Cs3KNa4Se2Te2 (I4mm)

Cs3KNa4Se2Te2 was modelled from K2Na2SeTe (P4mm) by replacing 75% of the K by Cs in an ordered pattern.

Method
The geometry is from PBEsol (GPAW, 500 eV cutoff) under symmetry constraints. Single-point runs followed with the hybrid HSE06 (VASP). Values from the machine-learned potential PET-OMat-S follow a separate relaxation.

Computing times, on virtual CPUs of a shared Intel Xeon server
Method | k-points | One run
PBEsol (GPAW) | 4×4×4 | 5 min on 2 CPUs
HSE06 (VASP) | 2×2×2 | not given
DD-r2SCANH (VASP) | 2×2×2 | not given
PET-OMat-S | n/a | under 1 s on 1 CPU
One run is the wall time to compute the 12-atom cell from scratch, at fixed geometry with those k-points, plus any analysis of its bands, orbitals and charges, which differs between methods. One run of DD-r2SCANH (VASP) leaves out the run for its permittivity.

Spin-orbit coupling is left out of the properties listed below, though the crystal holds Te.

Structure
The crystal is tetragonal (I4mm). Its primitive cell in extended XYZ format, in Å:
12
Lattice="-5.0106 5.0106 0 -5.0106 -5.0106 0 5.0106 0 8.3062" pbc="T T T"
Na 2.505 0.025 5.556
Na -2.505 -0.025 5.556
Na 0.025 2.505 5.556
Na -0.025 -2.505 5.556
Cs -5.011 0 8.299
Cs 0 0 8.299
Cs -2.505 -2.505 2.391
K -2.505 2.505 2.686
Se -2.505 -2.505 7.229
Se -2.505 2.505 7.068
Te 0 0 3.721
Te -5.011 0 3.721

Properties
Property | Method and value
Band gap (eV) | PBEsol gives 1.99, HSE06 gives 2.93
Formation energy (eV/atom) | PBEsol gives −1.044, PET-OMat-S gives −1.059
Volume per atom (Å³) | PBEsol gives 34.76, PET-OMat-S gives 36.99
Bulk modulus (GPa) | PBEsol gives 18, PET-OMat-S gives 15

In PBEsol the gap is indirect; the valence edge is mainly Te p and Se p; the conduction edge is mainly Te s, Na s and Cs s. The hybrid DD-r2SCANH in the program VASP disagrees on the band gap, giving 3.80 eV.

Stability
At 0 K, PBEsol finds no imaginary vibration at the zone centre. Its PBEsol energy of mixing from K2Na2SeTe and Cs2Na2SeTe in the P4mm structure is +4 meV/atom.